Relaxed structures: W5GeSi9

A uniaxial stress strained W5GeSi9 along [010]. Positive strain is tensile. Indices refer to the conventional cell of the ordered crystal (Fmm2). On the tetragonal axes of the simpler crystal in which Si and Ge aren't told apart, [010] is of the type <110>. The atoms and the rest of the lattice relaxed, so that the only stress is the imposed one.

W5GeSi9 (Fmm2), -0.8% uniaxial strain along [010], relaxed in PBE (VASP):
{"group": "Fmm2", "cell": {"a": 4.589, "b": 22.739, "c": 7.918}, "sites": [["Ge", "4a", 0, 0, 0.2678], ["Si", "4a", 0, 0, 0.9358], ["Si", "8c", 0, 0.1002, 0.765], ["Si", "8c", 0, 0.1015, 0.4359], ["Si", "8c", 0, 0.2002, 0.934], ["Si", "8c", 0, 0.2002, 0.2649], ["W", "4a", 0, 0, 0.6012], ["W", "8c", 0, 0.1011, 0.0981], ["W", "8c", 0, 0.2003, 0.5998]]}

W5GeSi9 (Fmm2), -1.6% uniaxial strain along [010], relaxed in PBE (VASP):
{"group": "Fmm2", "cell": {"a": 4.593, "b": 22.556, "c": 7.93}, "sites": [["Ge", "4a", 0, 0, 0.2679], ["Si", "4a", 0, 0, 0.9357], ["Si", "8c", 0, 0.1002, 0.7651], ["Si", "8c", 0, 0.1015, 0.4358], ["Si", "8c", 0, 0.2002, 0.265], ["Si", "8c", 0, 0.2002, 0.9339], ["W", "4a", 0, 0, 0.6012], ["W", "8c", 0, 0.101, 0.098], ["W", "8c", 0, 0.2003, 0.5999]]}

W5GeSi9 (Fmm2), -2.4% uniaxial strain along [010], relaxed in PBE (VASP):
{"group": "Fmm2", "cell": {"a": 4.597, "b": 22.372, "c": 7.942}, "sites": [["Ge", "4a", 0, 0, 0.2681], ["Si", "4a", 0, 0, 0.9355], ["Si", "8c", 0, 0.1002, 0.7652], ["Si", "8c", 0, 0.1014, 0.4357], ["Si", "8c", 0, 0.2002, 0.2652], ["Si", "8c", 0, 0.2002, 0.9337], ["W", "4a", 0, 0, 0.6012], ["W", "8c", 0, 0.101, 0.0978], ["W", "8c", 0, 0.2003, 0.6]]}

W5GeSi9 (Fmm2), -2.4% uniaxial strain along [010], other dimensions held, relaxed in PBE (VASP):
{"group": "Fmm2", "cell": {"a": 4.586, "b": 22.372, "c": 7.907}, "sites": [["Ge", "4a", 0, 0, 0.2681], ["Si", "4a", 0, 0, 0.9354], ["Si", "8c", 0, 0.1002, 0.7653], ["Si", "8c", 0, 0.1014, 0.4356], ["Si", "8c", 0, 0.2002, 0.2653], ["Si", "8c", 0, 0.2002, 0.9336], ["W", "4a", 0, 0, 0.6012], ["W", "8c", 0, 0.101, 0.0979], ["W", "8c", 0, 0.2003, 0.5999]]}
